Relaxed structures: Ir3Pt2Al5

Biaxial strain was applied to Ir3Pt2Al5 in the (001) plane. Positive strain is tensile. The atoms and the rest of the lattice relaxed, so that the only stress is the imposed one.

Ir3Pt2Al5 (P4/mmm), relaxed in r2SCAN (VASP):
{"group": "P4/mmm", "cell": {"a": 2.93, "c": 16.139}, "sites": [["Al", "1a", 0, 0, 0], ["Al", "2g", 0, 0, 0.2091], ["Al", "2g", 0, 0, 0.4035], ["Ir", "1d", 0.5, 0.5, 0.5], ["Ir", "2h", 0.5, 0.5, 0.3062], ["Pt", "2h", 0.5, 0.5, 0.1038]]}

Ir3Pt2Al5 (P4/mmm), relaxed in PBEsol (Quantum ESPRESSO):
{"group": "P4/mmm", "cell": {"a": 2.917, "c": 16.186}, "sites": [["Al", "1a", 0, 0, 0], ["Al", "2g", 0, 0, 0.2089], ["Al", "2g", 0, 0, 0.4034], ["Ir", "1d", 0.5, 0.5, 0.5], ["Ir", "2h", 0.5, 0.5, 0.3057], ["Pt", "2h", 0.5, 0.5, 0.1035]]}

Ir3Pt2Al5 (P4/mmm), relaxed in LDA (GPAW):
{"group": "P4/mmm", "cell": {"a": 2.897, "c": 16.108}, "sites": [["Al", "1a", 0, 0, 0], ["Al", "2g", 0, 0, 0.209], ["Al", "2g", 0, 0, 0.4034], ["Ir", "1d", 0.5, 0.5, 0.5], ["Ir", "2h", 0.5, 0.5, 0.3057], ["Pt", "2h", 0.5, 0.5, 0.1034]]}

Ir3Pt2Al5 (P4/mmm), relaxed in OFR2 (VASP):
{"group": "P4/mmm", "cell": {"a": 2.916, "c": 16.205}, "sites": [["Al", "1a", 0, 0, 0], ["Al", "2g", 0, 0, 0.2091], ["Al", "2g", 0, 0, 0.4034], ["Ir", "1d", 0.5, 0.5, 0.5], ["Ir", "2h", 0.5, 0.5, 0.3057], ["Pt", "2h", 0.5, 0.5, 0.1034]]}

Ir3Pt2Al5 (P4/mmm), -2% biaxial strain in the (001) plane, relaxed in r2SCAN (VASP):
{"group": "P4/mmm", "cell": {"a": 2.871, "c": 16.588}, "sites": [["Al", "1a", 0, 0, 0], ["Al", "2g", 0, 0, 0.2111], ["Al", "2g", 0, 0, 0.4041], ["Ir", "1d", 0.5, 0.5, 0.5], ["Ir", "2h", 0.5, 0.5, 0.3065], ["Pt", "2h", 0.5, 0.5, 0.1035]]}

Ir3Pt2Al5 (P4/mmm), -2% biaxial strain in the (001) plane, relaxed in PBEsol (Quantum ESPRESSO):
{"group": "P4/mmm", "cell": {"a": 2.859, "c": 16.641}, "sites": [["Al", "1a", 0, 0, 0], ["Al", "2g", 0, 0, 0.2107], ["Al", "2g", 0, 0, 0.404], ["Ir", "1d", 0.5, 0.5, 0.5], ["Ir", "2h", 0.5, 0.5, 0.3061], ["Pt", "2h", 0.5, 0.5, 0.1033]]}

Ir3Pt2Al5 (P4/mmm), -2% biaxial strain in the (001) plane, relaxed in OFR2 (VASP):
{"group": "P4/mmm", "cell": {"a": 2.858, "c": 16.655}, "sites": [["Al", "1a", 0, 0, 0], ["Al", "2g", 0, 0, 0.2107], ["Al", "2g", 0, 0, 0.4038], ["Ir", "1d", 0.5, 0.5, 0.5], ["Ir", "2h", 0.5, 0.5, 0.3059], ["Pt", "2h", 0.5, 0.5, 0.1032]]}

Ir3Pt2Al5 (P4/mmm), -1% biaxial strain in the (001) plane, relaxed in r2SCAN (VASP):
{"group": "P4/mmm", "cell": {"a": 2.9, "c": 16.365}, "sites": [["Al", "1a", 0, 0, 0], ["Al", "2g", 0, 0, 0.2102], ["Al", "2g", 0, 0, 0.4038], ["Ir", "1d", 0.5, 0.5, 0.5], ["Ir", "2h", 0.5, 0.5, 0.3062], ["Pt", "2h", 0.5, 0.5, 0.1036]]}

Ir3Pt2Al5 (P4/mmm), -1% biaxial strain in the (001) plane, relaxed in PBEsol (Quantum ESPRESSO):
{"group": "P4/mmm", "cell": {"a": 2.888, "c": 16.406}, "sites": [["Al", "1a", 0, 0, 0], ["Al", "2g", 0, 0, 0.2098], ["Al", "2g", 0, 0, 0.4037], ["Ir", "1d", 0.5, 0.5, 0.5], ["Ir", "2h", 0.5, 0.5, 0.3058], ["Pt", "2h", 0.5, 0.5, 0.1033]]}

Ir3Pt2Al5 (P4/mmm), -1% biaxial strain in the (001) plane, relaxed in OFR2 (VASP):
{"group": "P4/mmm", "cell": {"a": 2.887, "c": 16.425}, "sites": [["Al", "1a", 0, 0, 0], ["Al", "2g", 0, 0, 0.2099], ["Al", "2g", 0, 0, 0.4036], ["Ir", "1d", 0.5, 0.5, 0.5], ["Ir", "2h", 0.5, 0.5, 0.3058], ["Pt", "2h", 0.5, 0.5, 0.1033]]}

Ir3Pt2Al5 (P4/mmm), +1% biaxial strain in the (001) plane, relaxed in r2SCAN (VASP):
{"group": "P4/mmm", "cell": {"a": 2.959, "c": 15.886}, "sites": [["Al", "1a", 0, 0, 0], ["Al", "2g", 0, 0, 0.2077], ["Al", "2g", 0, 0, 0.4029], ["Ir", "1d", 0.5, 0.5, 0.5], ["Ir", "2h", 0.5, 0.5, 0.3058], ["Pt", "2h", 0.5, 0.5, 0.1045]]}

Ir3Pt2Al5 (P4/mmm), +1% biaxial strain in the (001) plane, relaxed in PBEsol (Quantum ESPRESSO):
{"group": "P4/mmm", "cell": {"a": 2.946, "c": 15.942}, "sites": [["Al", "1a", 0, 0, 0], ["Al", "2g", 0, 0, 0.2077], ["Al", "2g", 0, 0, 0.403], ["Ir", "1d", 0.5, 0.5, 0.5], ["Ir", "2h", 0.5, 0.5, 0.3055], ["Pt", "2h", 0.5, 0.5, 0.1039]]}

Ir3Pt2Al5 (P4/mmm), +1% biaxial strain in the (001) plane, relaxed in OFR2 (VASP):
{"group": "P4/mmm", "cell": {"a": 2.946, "c": 15.952}, "sites": [["Al", "1a", 0, 0, 0], ["Al", "2g", 0, 0, 0.2076], ["Al", "2g", 0, 0, 0.4029], ["Ir", "1d", 0.5, 0.5, 0.5], ["Ir", "2h", 0.5, 0.5, 0.3054], ["Pt", "2h", 0.5, 0.5, 0.1037]]}

Ir3Pt2Al5 (P4/mmm), +2% biaxial strain in the (001) plane, relaxed in r2SCAN (VASP):
{"group": "P4/mmm", "cell": {"a": 2.988, "c": 15.585}, "sites": [["Al", "1a", 0, 0, 0], ["Al", "2g", 0, 0, 0.2065], ["Al", "2g", 0, 0, 0.4025], ["Ir", "1d", 0.5, 0.5, 0.5], ["Ir", "2h", 0.5, 0.5, 0.3057], ["Pt", "2h", 0.5, 0.5, 0.1062]]}

Ir3Pt2Al5 (P4/mmm), +2% biaxial strain in the (001) plane, relaxed in PBEsol (Quantum ESPRESSO):
{"group": "P4/mmm", "cell": {"a": 2.975, "c": 15.635}, "sites": [["Al", "1a", 0, 0, 0], ["Al", "2g", 0, 0, 0.2066], ["Al", "2g", 0, 0, 0.4025], ["Ir", "1d", 0.5, 0.5, 0.5], ["Ir", "2h", 0.5, 0.5, 0.3055], ["Pt", "2h", 0.5, 0.5, 0.1055]]}

Ir3Pt2Al5 (P4/mmm), +2% biaxial strain in the (001) plane, relaxed in LDA (GPAW):
{"group": "P4/mmm", "cell": {"a": 2.955, "c": 15.563}, "sites": [["Al", "1a", 0, 0, 0], ["Al", "2g", 0, 0, 0.2067], ["Al", "2g", 0, 0, 0.4026], ["Ir", "1d", 0.5, 0.5, 0.5], ["Ir", "2h", 0.5, 0.5, 0.3055], ["Pt", "2h", 0.5, 0.5, 0.1054]]}

Ir3Pt2Al5 (P4/mmm), +2% biaxial strain in the (001) plane, relaxed in OFR2 (VASP):
{"group": "P4/mmm", "cell": {"a": 2.975, "c": 15.649}, "sites": [["Al", "1a", 0, 0, 0], ["Al", "2g", 0, 0, 0.2065], ["Al", "2g", 0, 0, 0.4025], ["Ir", "1d", 0.5, 0.5, 0.5], ["Ir", "2h", 0.5, 0.5, 0.3053], ["Pt", "2h", 0.5, 0.5, 0.1054]]}

Ir3Pt2Al5 (P4/mmm), +2% biaxial strain in the (001) plane, other dimensions held, relaxed in r2SCAN (VASP):
{"group": "P4/mmm", "cell": {"a": 2.988, "c": 16.142}, "sites": [["Al", "1a", 0, 0, 0], ["Al", "2g", 0, 0, 0.2085], ["Al", "2g", 0, 0, 0.4032], ["Ir", "1d", 0.5, 0.5, 0.5], ["Ir", "2h", 0.5, 0.5, 0.3062], ["Pt", "2h", 0.5, 0.5, 0.1043]]}

Ir3Pt2Al5 (P4/mmm), +2% biaxial strain in the (001) plane, other dimensions held, relaxed in PBEsol (Quantum ESPRESSO):
{"group": "P4/mmm", "cell": {"a": 2.975, "c": 16.186}, "sites": [["Al", "1a", 0, 0, 0], ["Al", "2g", 0, 0, 0.2085], ["Al", "2g", 0, 0, 0.4033], ["Ir", "1d", 0.5, 0.5, 0.5], ["Ir", "2h", 0.5, 0.5, 0.3059], ["Pt", "2h", 0.5, 0.5, 0.1038]]}

Ir3Pt2Al5 (P4/mmm), +2% biaxial strain in the (001) plane, other dimensions held, relaxed in OFR2 (VASP):
{"group": "P4/mmm", "cell": {"a": 2.975, "c": 16.202}, "sites": [["Al", "1a", 0, 0, 0], ["Al", "2g", 0, 0, 0.2086], ["Al", "2g", 0, 0, 0.4033], ["Ir", "1d", 0.5, 0.5, 0.5], ["Ir", "2h", 0.5, 0.5, 0.3059], ["Pt", "2h", 0.5, 0.5, 0.1037]]}
